Relaxed structures: Hf3SSe5

In Hf3SSe5, one Se atom in 20 (site 1 of 5) was replaced by As or Br. All runs used one cell of 36 atoms, in which the atoms and the lattice relaxed.

As substituting for Se (site 1 of 5) in Hf3SSe5 (P3m1), 1 in 20, spin-polarized, relaxed in r2SCAN+D3(BJ):
{"group": "P3m1", "cell": {"a": 7.465, "c": 18.321}, "sites": [["As", "1a", 0, 0, 0.9113], ["Hf", "1b", "1/3", "2/3", 0.3336], ["Hf", "1b", "1/3", "2/3", 0.6742], ["Hf", "1b", "1/3", "2/3", 0.9967], ["Hf", "3d", 0.3298, 0.1649, 0.9962], ["Hf", "3d", 0.3333, 0.1666, 0.3338], ["Hf", "3d", 0.3333, 0.1667, 0.6734], ["S", "1c", "2/3", "1/3", 0.7476], ["S", "3d", 0.1661, 0.3322, 0.748], ["Se", "1a", 0, 0, 0.2485], ["Se", "1a", 0, 0, 0.5867], ["Se", "1c", "2/3", "1/3", 0.0816], ["Se", "1c", "2/3", "1/3", 0.4191], ["Se", "3d", 0.0008, 0.5004, 0.587], ["Se", "3d", 0.0014, 0.5007, 0.9116], ["Se", "3d", 0.1668, 0.3336, 0.4191], ["Se", "3d", 0.1673, 0.3346, 0.0827], ["Se", "3d", 0.5001, 0.0002, 0.2484]]}

As substituting for Se (site 1 of 5) in Hf3SSe5 (P3m1), 1 in 20, spin-polarized, relaxed in PBE+D3(BJ):
{"group": "P3m1", "cell": {"a": 7.405, "c": 17.927}, "sites": [["As", "1a", 0, 0, 0.9073], ["Hf", "1b", "1/3", "2/3", 0.3337], ["Hf", "1b", "1/3", "2/3", 0.6749], ["Hf", "1b", "1/3", "2/3", 0.997], ["Hf", "3d", 0.3292, 0.1646, 0.9962], ["Hf", "3d", 0.3333, 0.1667, 0.3339], ["Hf", "3d", 0.3334, 0.1667, 0.6733], ["S", "1c", "2/3", "1/3", 0.7502], ["S", "3d", 0.1656, 0.3312, 0.7509], ["Se", "1a", 0, 0, 0.2453], ["Se", "1a", 0, 0, 0.583], ["Se", "1c", "2/3", "1/3", 0.0848], ["Se", "1c", "2/3", "1/3", 0.4228], ["Se", "3d", 0.0015, 0.5007, 0.5836], ["Se", "3d", 0.0015, 0.5008, 0.9084], ["Se", "3d", 0.1669, 0.3337, 0.4226], ["Se", "3d", 0.1673, 0.3347, 0.0863], ["Se", "3d", 0.5002, 0.0004, 0.2451]]}

Br substituting for Se (site 1 of 5) in Hf3SSe5 (P3m1), 1 in 20, spin-polarized, relaxed in r2SCAN+D3(BJ):
{"group": "P3m1", "cell": {"a": 7.452, "c": 18.51}, "sites": [["Br", "1a", 0, 0, 0.9088], ["Hf", "1b", "1/3", "2/3", 0.3342], ["Hf", "1b", "1/3", "2/3", 0.6719], ["Hf", "1b", "1/3", "2/3", 0.9975], ["Hf", "3d", 0.3332, 0.1666, 0.3341], ["Hf", "3d", 0.3335, 0.1668, 0.6719], ["Hf", "3d", 0.3438, 0.1719, 0.9997], ["S", "1c", "2/3", "1/3", 0.746], ["S", "3d", 0.1667, 0.3334, 0.7461], ["Se", "1a", 0, 0, 0.2494], ["Se", "1a", 0, 0, 0.5862], ["Se", "1c", "2/3", "1/3", 0.086], ["Se", "1c", "2/3", "1/3", 0.4187], ["Se", "3d", 0.0002, 0.5001, 0.5862], ["Se", "3d", 0.0002, 0.5001, 0.2494], ["Se", "3d", 0.1652, 0.3304, 0.0816], ["Se", "3d", 0.1666, 0.3333, 0.4188], ["Se", "3d", 0.5011, 0.0023, 0.9126]]}

Br substituting for Se (site 1 of 5) in Hf3SSe5 (P3m1), 1 in 20, spin-polarized, relaxed in PBE+D3(BJ):
{"group": "P3m1", "cell": {"a": 7.394, "c": 18.162}, "sites": [["Br", "1a", 0, 0, 0.9064], ["Hf", "1b", "1/3", "2/3", 0.3344], ["Hf", "1b", "1/3", "2/3", 0.6714], ["Hf", "1b", "1/3", "2/3", 0.9977], ["Hf", "3d", 0.3332, 0.1666, 0.3342], ["Hf", "3d", 0.3335, 0.1667, 0.6717], ["Hf", "3d", 0.3433, 0.1716, 0.0001], ["S", "1c", "2/3", "1/3", 0.7484], ["S", "3d", 0.1669, 0.3338, 0.7484], ["Se", "1a", 0, 0, 0.2463], ["Se", "1a", 0, 0, 0.5827], ["Se", "1c", "2/3", "1/3", 0.0894], ["Se", "1c", "2/3", "1/3", 0.4219], ["Se", "3d", 0.0003, 0.5002, 0.2463], ["Se", "3d", 0.1653, 0.3306, 0.0852], ["Se", "3d", 0.1666, 0.3333, 0.422], ["Se", "3d", 0.5001, 0.0001, 0.5826], ["Se", "3d", 0.5011, 0.0023, 0.9098]]}
